Crystal record: SnGe5N8 (R-3m)

The starting structure is that of Ge3N4 (Fd-3m), with 1/6 of the Ge replaced by Sn in one ordered arrangement.

Method
PBE: plane-wave DFT (VASP), gave the structure
HSE06@PBE: hybrid DFT (GPAW), at the PBE geometry
MACE-MPA-0: machine-learned potential, relaxed for itself
GLLB-SC: DFT with a model potential (GPAW), at the PBE geometry

Computing times, on virtual CPUs of a shared server
Method | k-points | One run
PBE (VASP) | 5×5×5 | not given
GLLB-SC (GPAW) | 5×5×5 | 3.1 min on 2 CPUs
HSE06@PBE (GPAW) | 3×3×3 | 2.5 min on 4 CPUs
MACE-MPA-0 | n/a | under 1 s on 1 CPU
One run is the wall time to compute the 14-atom cell from scratch, at fixed geometry with those k-points, plus any analysis of its bands, orbitals and charges, which differs between methods.

Structure
{"space_group": "R-3m (No. 166, hexagonal axes)", "abc_angstrom": [5.967, 5.967, 14.756], "angles": [90, 90, 120], "sites": [["N", "18h", 0.1731, 0.3463, 0.076], ["N", "6c", 0, 0, 0.2574], ["Ge", "9e", 0, 0.5, 0], ["Ge", "6c", 0, 0, 0.1218], ["Sn", "3b", 0, 0, 0.5]]}

Sn has 6 N at 2.13 Å.

Properties
Band gap (eV): PBE gives 1.03, HSE06@PBE gives 2.17, GLLB-SC gives 1.98
Formation energy (eV/atom): PBE gives 0.147, MACE-MPA-0 gives 0.067
Volume per atom (Å³): PBE gives 10.83, MACE-MPA-0 gives 10.83
Bulk modulus (GPa): MACE-MPA-0 gives 193
Harmonic-mean electron mass (m_e): PBE gives 0.151
Harmonic-mean hole mass (m_e): PBE gives 0.83

In PBE the gap is direct; the valence edge is mainly N p; the conduction edge is mainly Ge s and N s.

Stability
At 0 K, MACE-MPA-0 finds no imaginary vibration at the zone centre. In PBE it is unstable against its elements.